Relaxed structures: PtCuAl3

Biaxial strain was applied to PtCuAl3 in the (0001) plane. Positive strain is tensile. The atoms and the rest of the lattice relaxed, so that the only stress is the imposed one.

PtCuAl3 (P3m1), relaxed in PBE (our DFT code):
{"group": "P3m1", "cell": {"a": 4.24, "c": 5.071}, "sites": [["Al", "1a", 0, 0, 0.3544], ["Al", "1b", "1/3", "2/3", 0.0149], ["Al", "1c", "2/3", "1/3", 0.6429], ["Cu", "1a", 0, 0, 0.8389], ["Pt", "1c", "2/3", "1/3", 0.1489]]}

PtCuAl3 (P3m1), relaxed in AM05 (VASP):
{"group": "P3m1", "cell": {"a": 4.195, "c": 5.024}, "sites": [["Al", "1a", 0, 0, 0.3549], ["Al", "1b", "1/3", "2/3", 0.0118], ["Al", "1c", "2/3", "1/3", 0.6427], ["Cu", "1a", 0, 0, 0.8428], ["Pt", "1c", "2/3", "1/3", 0.1478]]}

PtCuAl3 (P3m1), -1% biaxial strain in the (0001) plane, relaxed in PBE (our DFT code):
{"group": "P3m1", "cell": {"a": 4.197, "c": 5.098}, "sites": [["Al", "1a", 0, 0, 0.3555], ["Al", "1b", "1/3", "2/3", 0.0108], ["Al", "1c", "2/3", "1/3", 0.6442], ["Cu", "1a", 0, 0, 0.8381], ["Pt", "1c", "2/3", "1/3", 0.1515]]}

PtCuAl3 (P3m1), -1% biaxial strain in the (0001) plane, relaxed in AM05 (VASP):
{"group": "P3m1", "cell": {"a": 4.153, "c": 5.049}, "sites": [["Al", "1a", 0, 0, 0.356], ["Al", "1b", "1/3", "2/3", 0.0079], ["Al", "1c", "2/3", "1/3", 0.6439], ["Cu", "1a", 0, 0, 0.8421], ["Pt", "1c", "2/3", "1/3", 0.1502]]}

PtCuAl3 (P3m1), -1% biaxial strain in the (0001) plane, relaxed in r2SCAN (our DFT code):
{"group": "P3m1", "cell": {"a": 4.162, "c": 5.056}, "sites": [["Al", "1a", 0, 0, 0.3549], ["Al", "1b", "1/3", "2/3", 0.0093], ["Al", "1c", "2/3", "1/3", 0.6449], ["Cu", "1a", 0, 0, 0.8389], ["Pt", "1c", "2/3", "1/3", 0.152]]}

PtCuAl3 (P3m1), +1% biaxial strain in the (0001) plane, relaxed in PBE (our DFT code):
{"group": "P3m1", "cell": {"a": 4.282, "c": 5.049}, "sites": [["Al", "1a", 0, 0, 0.3535], ["Al", "1b", "1/3", "2/3", 0.0189], ["Al", "1c", "2/3", "1/3", 0.6416], ["Cu", "1a", 0, 0, 0.8395], ["Pt", "1c", "2/3", "1/3", 0.1466]]}

PtCuAl3 (P3m1), +1% biaxial strain in the (0001) plane, relaxed in AM05 (VASP):
{"group": "P3m1", "cell": {"a": 4.237, "c": 5.003}, "sites": [["Al", "1a", 0, 0, 0.354], ["Al", "1b", "1/3", "2/3", 0.0155], ["Al", "1c", "2/3", "1/3", 0.6415], ["Cu", "1a", 0, 0, 0.8433], ["Pt", "1c", "2/3", "1/3", 0.1457]]}

PtCuAl3 (P3m1), +1% biaxial strain in the (0001) plane, relaxed in r2SCAN (our DFT code):
{"group": "P3m1", "cell": {"a": 4.246, "c": 5.011}, "sites": [["Al", "1a", 0, 0, 0.3529], ["Al", "1b", "1/3", "2/3", 0.0172], ["Al", "1c", "2/3", "1/3", 0.6425], ["Cu", "1a", 0, 0, 0.8401], ["Pt", "1c", "2/3", "1/3", 0.1474]]}

PtCuAl3 (P3m1), +2% biaxial strain in the (0001) plane, relaxed in PBE (our DFT code):
{"group": "P3m1", "cell": {"a": 4.325, "c": 5.031}, "sites": [["Al", "1a", 0, 0, 0.3526], ["Al", "1b", "1/3", "2/3", 0.0225], ["Al", "1c", "2/3", "1/3", 0.6404], ["Cu", "1a", 0, 0, 0.8399], ["Pt", "1c", "2/3", "1/3", 0.1446]]}

PtCuAl3 (P3m1), +2% biaxial strain in the (0001) plane, relaxed in AM05 (VASP):
{"group": "P3m1", "cell": {"a": 4.279, "c": 4.985}, "sites": [["Al", "1a", 0, 0, 0.3531], ["Al", "1b", "1/3", "2/3", 0.019], ["Al", "1c", "2/3", "1/3", 0.6404], ["Cu", "1a", 0, 0, 0.8437], ["Pt", "1c", "2/3", "1/3", 0.1438]]}

PtCuAl3 (P3m1), +2% biaxial strain in the (0001) plane, relaxed in r2SCAN (our DFT code):
{"group": "P3m1", "cell": {"a": 4.288, "c": 4.993}, "sites": [["Al", "1a", 0, 0, 0.352], ["Al", "1b", "1/3", "2/3", 0.0208], ["Al", "1c", "2/3", "1/3", 0.6413], ["Cu", "1a", 0, 0, 0.8405], ["Pt", "1c", "2/3", "1/3", 0.1455]]}

PtCuAl3 (P3m1), +2% biaxial strain in the (0001) plane, other dimensions held, relaxed in PBE (our DFT code):
{"group": "P3m1", "cell": {"a": 4.325, "c": 5.071}, "sites": [["Al", "1a", 0, 0, 0.3522], ["Al", "1b", "1/3", "2/3", 0.023], ["Al", "1c", "2/3", "1/3", 0.6407], ["Cu", "1a", 0, 0, 0.8389], ["Pt", "1c", "2/3", "1/3", 0.1451]]}

PtCuAl3 (P3m1), +2% biaxial strain in the (0001) plane, other dimensions held, relaxed in AM05 (VASP):
{"group": "P3m1", "cell": {"a": 4.279, "c": 5.024}, "sites": [["Al", "1a", 0, 0, 0.3528], ["Al", "1b", "1/3", "2/3", 0.0194], ["Al", "1c", "2/3", "1/3", 0.6407], ["Cu", "1a", 0, 0, 0.843], ["Pt", "1c", "2/3", "1/3", 0.1442]]}

PtCuAl3 (P3m1), +2% biaxial strain in the (0001) plane, other dimensions held, relaxed in r2SCAN (our DFT code):
{"group": "P3m1", "cell": {"a": 4.288, "c": 5.031}, "sites": [["Al", "1a", 0, 0, 0.3516], ["Al", "1b", "1/3", "2/3", 0.0213], ["Al", "1c", "2/3", "1/3", 0.6416], ["Cu", "1a", 0, 0, 0.8396], ["Pt", "1c", "2/3", "1/3", 0.1459]]}
